Relaxed structures: VIr3

In VIr3, every V atom was replaced by Mo or W. Each began in the structure of VIr3, and the atoms and the lattice relaxed within its symmetry.

VIr3 (Pm-3m), relaxed in BLYP (Quantum ESPRESSO):
{"group": "Pm-3m", "cell": {"a": 3.891}, "sites": [["Ir", "3c", 0, 0.5, 0.5], ["V", "1a", 0, 0, 0]]}

VIr3 (Pm-3m), relaxed in MS-B86bl (VASP):
{"group": "Pm-3m", "cell": {"a": 3.793}, "sites": [["Ir", "3c", 0, 0.5, 0.5], ["V", "1a", 0, 0, 0]]}

MoIr3 (Pm-3m), relaxed in BLYP (Quantum ESPRESSO):
{"group": "Pm-3m", "cell": {"a": 3.946}, "sites": [["Ir", "3c", 0, 0.5, 0.5], ["Mo", "1a", 0, 0, 0]]}

MoIr3 (Pm-3m), relaxed in MS-B86bl (VASP):
{"group": "Pm-3m", "cell": {"a": 3.846}, "sites": [["Ir", "3c", 0, 0.5, 0.5], ["Mo", "1a", 0, 0, 0]]}

WIr3 (Pm-3m), relaxed in BLYP (Quantum ESPRESSO):
{"group": "Pm-3m", "cell": {"a": 3.952}, "sites": [["Ir", "3c", 0, 0.5, 0.5], ["W", "1a", 0, 0, 0]]}

WIr3 (Pm-3m), relaxed in MS-B86bl (VASP):
{"group": "Pm-3m", "cell": {"a": 3.853}, "sites": [["Ir", "3c", 0, 0.5, 0.5], ["W", "1a", 0, 0, 0]]}

WIr3 (Pm-3m), relaxed in LDA (SIESTA):
{"group": "Pm-3m", "cell": {"a": 3.836}, "sites": [["Ir", "3c", 0, 0.5, 0.5], ["W", "1a", 0, 0, 0]]}
